Crystal record: Li3InSc8Ni4 (I4/mmm)

Li3InSc8Ni4 was derived from MgSc2Ni (P4/mmm) by replacing Mg by Li, then replacing 25% of the Li by Zn in an ordered pattern, then replacing Zn by In.

Structure relaxed by r2SCAN in the program VASP. Also run on that structure: vdW-DF3-opt2 (Quantum ESPRESSO). Relaxed separately: PBEsol (VASP) and the machine-learned potential PET-OMat-S.

Computing times, on virtual CPUs of a shared Intel Xeon server
Method | k-points | One run
r2SCAN (VASP) | 6×6×6 | not given
PBEsol (VASP) | 6×6×6 | not given
vdW-DF3-opt2 (Quantum ESPRESSO) | 6×6×6 | 6.9 min on 12 CPUs
PET-OMat-S | n/a | under 1 s on 1 CPU
One run is the wall time to compute the 16-atom cell from scratch, at fixed geometry with those k-points, plus any analysis of its bands, orbitals and charges, which differs between methods.

The properties listed below are for a state with no moment on Ni. vdW-DF3-opt2 is a nonlocal van der Waals functional of the third generation, whose exchange and kernel were fitted together to molecular dimers. The density of states is a broadened average over interpolated bands, and can be 20% or more from the value at the Fermi level itself. The k-mesh alone can make changes of about 3% in the density of states, so its trend here is hardly resolved.

data_Li3InSc8Ni4
_symmetry_space_group_name_H-M 'I4/mmm'
_symmetry_Int_Tables_number 139
_cell_length_a 6.338
_cell_length_b 6.338
_cell_length_c 15.087
_cell_angle_alpha 90
_cell_angle_beta 90
_cell_angle_gamma 90
loop_
_atom_site_label
_atom_site_fract_x
_atom_site_fract_y
_atom_site_fract_z
In1 0 0 0.5
Li1 0 0.5 0
Li2 0 0 0
Sc1 0.2533 0.2533 0.1489
Ni1 0 0 0.2383
Ni2 0 0.5 0.25

Property | r2SCAN | PBEsol | PET-OMat-S | vdW-DF3-opt2
Formation energy (eV/atom) | −0.296 | −0.285 | −0.288 | n/a
Volume per atom (Å³) | 18.94 | 18.38 | 18.96 | n/a
Bulk modulus (GPa) | n/a | n/a | 38 | n/a
Density of states within 0.4 eV of E_F (states/eV per atom) | 0.71 | 0.84 | n/a | 0.85

It has no band gap in r2SCAN. r2SCAN in the program GPAW has no result, as it didn't converge within the allowed steps.

At 0 K, PET-OMat-S finds no imaginary vibration in a supercell of 64 atoms.